Relaxed structures: In5P3Sb2

Films of In5P3Sb2 with (11-20) faces were cut to different thicknesses. Each has the bulk's composition, and bare surfaces. Indices refer to the conventional cell of the ordered crystal (R3m). On the cubic axes of the simpler crystal in which P and Sb aren't told apart, (11-20) is of the type {110}. The in-plane lattice was held at the bulk's, and all atoms relaxed.

In5P3Sb2 (R3m), relaxed in r2SCAN:
{"group": "R3m", "cell": {"a": 4.356, "c": 53.591}, "sites": [["In", "3a", 0, 0, 0.2022], ["In", "3a", 0, 0, 0.4004], ["In", "3a", 0, 0, 0.5978], ["In", "3a", 0, 0, 0.807], ["In", "3a", 0, 0, 0.9933], ["P", "3a", 0, 0, 0.2501], ["P", "3a", 0, 0, 0.6457], ["P", "3a", 0, 0, 0.8546], ["Sb", "3a", 0, 0, 0.0462], ["Sb", "3a", 0, 0, 0.4527]]}

In5P3Sb2 (R3m), relaxed in r2SCAN+D4:
{"group": "R3m", "cell": {"a": 4.34, "c": 53.408}, "sites": [["In", "3a", 0, 0, 0.0067], ["In", "3a", 0, 0, 0.193], ["In", "3a", 0, 0, 0.4022], ["In", "3a", 0, 0, 0.5996], ["In", "3a", 0, 0, 0.7978], ["P", "3a", 0, 0, 0.1454], ["P", "3a", 0, 0, 0.3543], ["P", "3a", 0, 0, 0.7498], ["Sb", "3a", 0, 0, 0.5473], ["Sb", "3a", 0, 0, 0.9539]]}

The (11-20) surface of In5P3Sb2 (R3m), 4.3 Å film, relaxed in r2SCAN:
20
Lattice="18.0411 -0.0001 0 -1.0519 7.4716 0 0 0 15.1664" pbc="T T F"
Sb 11.774 0.037 5.948
Sb 15.042 3.355 5.98
P 7.552 4.5 6.43
P 0.242 6.369 6.448
P 4.431 1.702 6.456
In 14.175 0.933 7.158
In -0.576 4.103 7.222
In 9.814 5.207 7.311
In 2.522 6.972 7.33
In 6.702 2.312 7.357
In 3.048 3.236 7.836
In 6.176 6.047 7.809
In -0.05 0.367 7.945
In 10.34 1.472 7.856
In 13.649 4.669 8.008
P 8.078 0.764 8.736
P 0.768 2.633 8.718
P 3.905 5.438 8.71
Sb 11.248 3.773 9.218
Sb 14.516 7.091 9.186

The (11-20) surface of In5P3Sb2 (R3m), 4.3 Å film, relaxed in PBEsol:
20
Lattice="17.9398 -0.0012 0 -1.0465 7.4328 0 0 0 15.1664" pbc="T T F"
Sb 11.716 0.032 5.954
Sb 14.97 3.316 5.978
P 4.401 1.698 6.437
P 7.505 4.485 6.416
P 0.242 6.333 6.428
In 14.093 0.925 7.187
In -0.571 4.082 7.235
In 9.753 5.184 7.324
In 2.507 6.939 7.332
In 6.66 2.306 7.358
In 10.276 1.468 7.843
In 3.03 3.223 7.834
In 6.136 6.022 7.808
In -0.048 0.365 7.931
In 13.57 4.641 7.98
P 0.765 2.617 8.739
P 3.878 5.415 8.73
P 8.028 0.768 8.75
Sb 11.192 3.749 9.212
Sb 14.446 7.033 9.188

The (11-20) surface of In5P3Sb2 (R3m), 4.3 Å film, relaxed in r2SCAN+D4:
20
Lattice="17.9733 -0.0008 0 -1.0483 7.4459 0 0 0 15.1664" pbc="T T F"
Sb 11.731 0.034 5.939
Sb 14.981 3.347 5.971
P 4.412 1.698 6.446
P 7.525 4.484 6.421
P 0.237 6.352 6.438
In 14.123 0.928 7.156
In -0.576 4.089 7.219
In 9.783 5.185 7.31
In 2.512 6.947 7.328
In 6.679 2.3 7.355
In 3.036 3.224 7.839
In 6.155 6.023 7.812
In -0.052 0.366 7.948
In 10.307 1.462 7.857
In 13.599 4.651 8.011
P 8.049 0.761 8.746
P 0.761 2.629 8.729
P 3.888 5.421 8.721
Sb 11.207 3.757 9.227
Sb 14.457 7.069 9.195

The (11-20) surface of In5P3Sb2 (R3m), 6.5 Å film, relaxed in r2SCAN:
30
Lattice="18.0411 -0.0001 0 -1.0519 7.4716 0 0 0 17.3329" pbc="T T F"
Sb 11.442 0.42 6.023
Sb 15.011 3.491 6.021
P 4.259 1.851 6.411
P 7.25 4.763 6.405
P 0.205 6.392 6.403
In 14.139 0.912 6.711
In 9.682 5.299 6.792
In -0.397 3.978 6.913
In 6.661 2.367 6.972
In 2.6 6.929 6.965
P 7.953 0.896 8.666
In 10.544 1.152 8.666
P 0.821 2.521 8.666
In 3.391 2.868 8.666
Sb 11.249 3.893 8.666
In 14.11 4.195 8.666
P 3.858 5.454 8.666
In 6.426 5.781 8.666
Sb 14.566 6.99 8.666
In -0.64 7.387 8.666
In 6.661 2.367 10.361
In -0.397 3.978 10.419
In 2.6 6.929 10.368
In 9.682 5.299 10.54
In 14.139 0.912 10.621
P 4.259 1.851 10.922
P 7.25 4.763 10.928
P 0.205 6.392 10.93
Sb 11.442 0.42 11.31
Sb 15.011 3.491 11.312

The (11-20) surface of In5P3Sb2 (R3m), 6.5 Å film, relaxed in PBEsol:
30
Lattice="17.9398 -0.0012 0 -1.0465 7.4328 0 0 0 17.3329" pbc="T T F"
Sb 11.378 0.426 6.036
Sb 14.928 3.475 6.028
P 4.222 1.853 6.406
P 7.203 4.751 6.405
P 0.193 6.363 6.397
In 14.061 0.909 6.741
In 9.628 5.276 6.822
In -0.394 3.958 6.935
In 6.616 2.364 6.992
In 2.579 6.9 6.984
P 7.905 0.888 8.666
In 10.485 1.124 8.666
P 0.821 2.495 8.666
In 3.38 2.847 8.666
Sb 11.199 3.855 8.666
In 14.049 4.142 8.666
P 3.837 5.423 8.666
In 6.396 5.746 8.666
Sb 14.495 6.933 8.666
In -0.621 7.333 8.666
In 6.616 2.364 10.341
In 2.579 6.9 10.349
In -0.394 3.958 10.398
In 9.628 5.276 10.511
In 14.061 0.909 10.591
P 4.222 1.853 10.927
P 7.203 4.751 10.928
P 0.193 6.363 10.936
Sb 11.378 0.426 11.297
Sb 14.928 3.475 11.305

The (11-20) surface of In5P3Sb2 (R3m), 6.5 Å film, relaxed in r2SCAN+D4:
30
Lattice="17.9733 -0.0008 0 -1.0483 7.4459 0 0 0 17.3329" pbc="T T F"
Sb 11.395 0.424 6.021
Sb 14.952 3.481 6.018
P 4.239 1.848 6.409
P 7.22 4.751 6.404
P 0.199 6.371 6.401
In 14.087 0.906 6.71
In 9.649 5.28 6.792
In -0.394 3.96 6.913
In 6.638 2.358 6.972
In 2.591 6.904 6.964
P 7.923 0.894 8.666
In 10.509 1.145 8.666
P 0.817 2.51 8.666
In 3.38 2.855 8.666
Sb 11.211 3.88 8.666
In 14.065 4.174 8.666
P 3.843 5.435 8.666
In 6.404 5.76 8.666
Sb 14.51 6.966 8.666
In -0.636 7.358 8.666
In 6.638 2.358 10.361
In -0.394 3.96 10.42
In 2.591 6.904 10.369
In 9.649 5.28 10.541
In 14.087 0.906 10.623
P 4.239 1.848 10.924
P 7.22 4.751 10.929
P 0.199 6.371 10.932
Sb 11.395 0.424 11.312
Sb 14.952 3.481 11.315

The (11-20) surface of In5P3Sb2 (R3m), 8.7 Å film, relaxed in r2SCAN:
40
Lattice="18.0411 -0.0001 0 -1.0519 7.4716 0 0 0 19.4993" pbc="T T F"
Sb 11.46 0.39 5.851
Sb 15.051 3.49 5.874
P 7.208 4.755 6.434
P 4.265 1.83 6.463
P 0.232 6.393 6.46
In 14.092 0.993 6.742
In 9.619 5.37 6.863
In -0.47 4.023 7.06
In 6.622 2.393 7.156
In 2.583 6.954 7.172
In 10.492 1.252 8.391
In 13.949 4.342 8.354
In 0.324 0.007 8.572
In 3.32 2.929 8.58
In 6.395 5.835 8.611
P 7.95 0.924 8.742
Sb 11.156 3.959 8.705
Sb 14.5 7.077 8.697
P 0.767 2.581 8.754
P 3.841 5.481 8.797
P 4.367 1.745 10.703
P 0.241 6.317 10.745
Sb 11.682 0.223 10.794
Sb 15.026 3.341 10.802
P 7.424 4.66 10.757
In 6.921 2.099 10.889
In -0.202 3.743 10.927
In 2.794 6.665 10.92
In 14.475 0.606 11.145
In 9.966 4.988 11.109
In 3.109 3.218 12.328
In 6.096 6.129 12.343
In 0.056 0.287 12.439
In 10.145 1.634 12.637
In 13.566 4.729 12.757
P 0.758 2.657 13.039
P 3.739 5.566 13.036
P 7.734 1.02 13.066
Sb 10.935 4.126 13.648
Sb 14.525 7.226 13.626

The (11-20) surface of In5P3Sb2 (R3m), 8.7 Å film, relaxed in PBEsol:
40
Lattice="17.9398 -0.0012 0 -1.0465 7.4328 0 0 0 19.4993" pbc="T T F"
Sb 11.404 0.384 5.857
Sb 14.971 3.467 5.876
P 7.162 4.736 6.441
P 4.234 1.826 6.467
P 0.222 6.365 6.465
In 14.011 0.994 6.782
In 9.562 5.35 6.906
In -0.475 4.008 7.092
In 6.579 2.386 7.189
In 2.562 6.924 7.204
In 13.873 4.31 8.342
In 10.438 1.243 8.38
In 0.323 0.003 8.581
In 3.302 2.912 8.587
In 6.365 5.802 8.62
Sb 11.099 3.935 8.731
Sb 14.418 7.033 8.722
P 7.912 0.915 8.753
P 0.762 2.562 8.765
P 3.823 5.448 8.81
P 4.346 1.732 10.69
P 7.389 4.632 10.747
P 0.239 6.279 10.734
Sb 11.622 0.218 10.768
Sb 14.941 3.316 10.777
In 6.888 2.086 10.879
In -0.2 3.719 10.919
In 2.779 6.628 10.913
In 9.914 4.959 11.12
In 14.397 0.594 11.157
In 3.085 3.207 12.295
In 6.055 6.102 12.31
In 0.048 0.291 12.408
In 10.086 1.634 12.593
In 13.487 4.711 12.717
P 0.746 2.648 13.035
P 3.711 5.542 13.032
P 7.685 1.019 13.058
Sb 10.881 4.101 13.642
Sb 14.448 7.184 13.623

The (11-20) surface of In5P3Sb2 (R3m), 8.7 Å film, relaxed in r2SCAN+D4:
40
Lattice="17.9733 -0.0008 0 -1.0483 7.4459 0 0 0 19.4993" pbc="T T F"
Sb 11.416 0.391 5.848
Sb 14.993 3.478 5.87
P 7.177 4.742 6.433
P 4.246 1.826 6.461
P 0.227 6.373 6.459
In 14.04 0.988 6.747
In 9.584 5.352 6.867
In -0.469 4.007 7.063
In 6.598 2.384 7.159
In 2.574 6.929 7.175
In 10.456 1.246 8.388
In 13.899 4.323 8.35
In 0.323 0.007 8.572
In 3.307 2.919 8.58
In 6.373 5.813 8.612
P 7.922 0.921 8.747
Sb 11.115 3.946 8.712
Sb 14.444 7.052 8.704
P 0.762 2.572 8.759
P 3.826 5.461 8.802
P 4.351 1.738 10.697
P 0.238 6.295 10.74
Sb 11.639 0.223 10.788
Sb 14.968 3.329 10.795
P 7.397 4.644 10.753
In 6.897 2.091 10.887
In -0.201 3.729 10.927
In 2.783 6.642 10.919
In 14.423 0.6 11.149
In 9.931 4.969 11.111
In 3.098 3.206 12.324
In 6.074 6.107 12.34
In 0.056 0.284 12.436
In 10.108 1.629 12.632
In 13.516 4.711 12.752
P 0.752 2.65 13.041
P 3.722 5.549 13.038
P 7.701 1.019 13.066
Sb 14.469 7.201 13.63
Sb 10.892 4.114 13.651
